Relaxed structures: BeSiN2

One point defect at a time was put into BeSiN2: N interstitial; H interstitial. The perfect cell has 32 atoms. Its lattice was held, and the atoms relaxed.

A neutral N interstitial in BeSiN2 (I-42d), 32-atom cell, spin-polarized, relaxed in r2SCAN (VASP):
33
Lattice="0 0 -5.7325 0 -5.7325 0 -8.1196 -2.8663 2.8663" pbc="T T T"
Si -2.118 -4.277 -4.354
N -1.085 -2.897 -4.381
N -1.106 -5.666 -4.344
Be -2.062 -1.422 -4.325
N -7.124 -7.156 -2.886
Si -0.162 -5.636 -2.908
N -7.08 -4.327 -2.874
N -3.053 -4.267 -2.885
Be -0.177 -2.922 -2.915
Be -4.018 -5.774 -2.849
Si -4.021 -2.823 -2.831
N -2.989 -1.44 -2.836
Be -6.098 -7.178 -1.458
N -5.072 -5.767 -1.463
N -5.081 -2.857 -1.47
N -1.051 -5.712 -1.435
Si -6.058 -4.313 -1.442
Be -2.078 -4.286 -1.423
N -1.035 -2.854 -1.415
Si -2.022 -1.423 -1.416
N -7.546 -4.299 -0.32
N -7.128 -7.199 0.02
Si -4.094 -5.752 -0.015
Be -0.006 -5.72 -0.017
N -3.127 -4.309 -0.016
Be -4.092 -2.857 -0.005
Si 0.001 -2.866 -0.018
N -3.057 -1.416 -0.03
N -6.31 -4.314 0.277
Si -6.089 -7.185 1.454
N -4.989 -5.837 1.48
N -5.002 -2.799 1.509
Be -5.849 -4.321 1.721

A neutral N interstitial in BeSiN2 (I-42d), 32-atom cell, spin-polarized, relaxed in PBEsol (VASP):
33
Lattice="0 0 -5.7294 0 -5.7294 0 -8.1303 -2.8647 2.8647" pbc="T T T"
N -1.107 -5.671 -4.351
Si -2.124 -4.275 -4.355
N -1.088 -2.889 -4.372
Be -2.063 -1.421 -4.323
N -7.134 -7.159 -2.877
Si -0.165 -5.63 -2.906
N -7.093 -4.315 -2.877
N -3.057 -4.272 -2.877
Be -0.177 -2.931 -2.912
Be -4.017 -5.768 -2.846
Si -4.024 -2.819 -2.828
N -2.988 -1.432 -2.842
Be -6.109 -7.174 -1.458
N -5.078 -5.772 -1.475
N -5.089 -2.847 -1.464
N -1.052 -5.701 -1.423
Si -6.064 -4.311 -1.443
Be -2.081 -4.282 -1.421
N -1.038 -2.861 -1.417
Si -2.023 -1.421 -1.413
N -7.558 -4.304 -0.311
N -7.139 -7.186 0.012
Si -4.104 -5.747 -0.02
Be -0.005 -5.719 -0.014
N -3.135 -4.299 -0.026
Be -4.099 -2.852 -0.008
N -3.063 -1.421 -0.024
N -6.32 -4.321 0.279
Si -6.099 -7.181 1.452
N -4.993 -5.829 1.486
N -5.006 -2.802 1.499
Be -5.848 -4.317 1.725
Si -8.128 -5.728 2.849

A neutral H interstitial in BeSiN2 (I-42d), 32-atom cell, relaxed in r2SCAN (VASP):
33
Lattice="0 0 -5.7325 0 -5.7325 0 -8.1196 -2.8663 2.8663" pbc="T T T"
N -0.997 -5.709 -4.295
Si -2.019 -4.299 -4.293
N -1.011 -2.874 -4.31
Be -2.021 -1.425 -4.29
N -7.091 -7.164 -2.938
Be -4.039 -5.731 -2.874
N -7.088 -4.263 -2.932
N -3.023 -4.284 -2.875
Si -4.037 -2.868 -2.887
N -3.023 -1.451 -2.853
Si -8.031 -5.717 -2.795
H -0.706 -2.991 -2.151
Be -6.058 -7.151 -1.489
N -1.02 -5.742 -1.465
Si -6.076 -4.311 -1.497
N -5.051 -2.887 -1.481
N -5.026 -5.712 -1.443
Be -2.102 -4.344 -1.384
Si -2.08 -1.376 -1.406
N -1.134 -2.862 -1.242
Be -7.702 -5.738 -0.502
N -7.064 -4.257 -0.05
N -7.065 -7.197 -0.028
Si -4.064 -5.728 0.002
N -3.051 -4.322 0.04
Si -8.104 -2.867 -0.012
Be -4.054 -2.868 -0.006
N -3.052 -1.407 0.01
Si -6.07 -7.18 1.402
N -5.078 -5.748 1.407
Be -6.074 -4.274 1.395
N -5.042 -2.848 1.426
Be -8.1 -8.584 2.821

A neutral H interstitial in BeSiN2 (I-42d), 32-atom cell, relaxed in PBEsol (VASP):
33
Lattice="0 0 -5.7294 0 -5.7294 0 -8.1303 -2.8647 2.8647" pbc="T T T"
N -0.993 -5.716 -4.3
Si -2.017 -4.301 -4.292
N -0.993 -2.869 -4.309
Be -2.016 -1.42 -4.292
N -7.099 -7.161 -2.915
Be -4.044 -5.725 -2.874
N -7.096 -4.269 -2.916
N -3.021 -4.287 -2.866
Si -4.034 -2.862 -2.889
N -3.024 -1.436 -2.864
Si -8.058 -5.717 -2.833
H -0.796 -3.032 -2.223
Be -6.054 -7.154 -1.482
N -1.013 -5.729 -1.452
Si -6.063 -4.285 -1.491
N -5.045 -2.864 -1.47
N -5.043 -5.711 -1.443
Be -2.11 -4.349 -1.381
Si -2.087 -1.364 -1.406
N -1.147 -2.865 -1.269
Be -7.721 -5.733 -0.468
N -7.068 -7.186 -0.031
Si -4.072 -5.723 0.009
N -7.065 -4.264 -0.046
N -3.056 -4.31 0.037
Si -8.111 -2.867 -0.01
Be -4.052 -2.862 -0.003
N -3.055 -1.411 0.021
Si -6.074 -7.175 1.41
N -5.083 -5.736 1.422
Be -6.075 -4.278 1.402
N -5.051 -2.855 1.423
Be -8.11 -8.583 2.833
